Tetragonal Sr2Mg3GaSn4 from first principles

Sr2Mg3GaSn4 was built from Sr2Ag3AlSn4 (P-4m2) by replacing Al by Ga, then replacing Ag by Mg.

How was it computed?
The geometry is from r2SCAN (VASP, 500 eV cutoff) under symmetry constraints. Values from the machine-learned potential PET-MAD-S 1.6 follow a separate relaxation.

Computing times, on virtual CPUs of a shared Intel Xeon server
Method | k-points | One run
r2SCAN (VASP) | 7×7×3 | 4.3 min on 4 CPUs
r2SCAN-L (VASP) | 7×7×3 | 41 min on 2 CPUs
PET-MAD-S 1.6 | n/a | under 1 s on 1 CPU
One run is the wall time to compute the 10-atom cell from scratch, at fixed geometry with those k-points, plus any analysis of its bands, orbitals and charges, which differs between methods.

In a related crystal, the density of states at E_F still moved on a denser k-mesh. The density of states is a broadened average over interpolated bands, and can be 20% or more from the value at the Fermi level itself.

Where are the atoms?
The crystal is tetragonal (P-4m2). Its primitive cell in extended XYZ format, in Å:
10
Lattice="0 -4.8487 0 4.8487 0 0 0 0 11.7341" pbc="T T T"
Ga 2.424 -2.424 0
Sr 0 -2.424 2.973
Sr 2.424 0 8.761
Mg 0 0 0
Mg 0 -2.424 7.426
Mg 2.424 0 4.308
Sn 2.424 -2.424 5.867
Sn 0 0 5.867
Sn 0 -2.424 10.189
Sn 2.424 0 1.545

What is known of its stability?
At 0 K, PET-MAD-S 1.6 finds almost no stiffness against one strain.

What does the calculation predict?
Method | Formation energy (eV/atom) | Volume per atom (Å³) | Density of states at E_F (states/eV per atom)
r2SCAN | −0.423 | 27.59 | 0.20
PET-MAD-S 1.6 | −0.424 | 27.69 | n/a

It has no band gap in r2SCAN.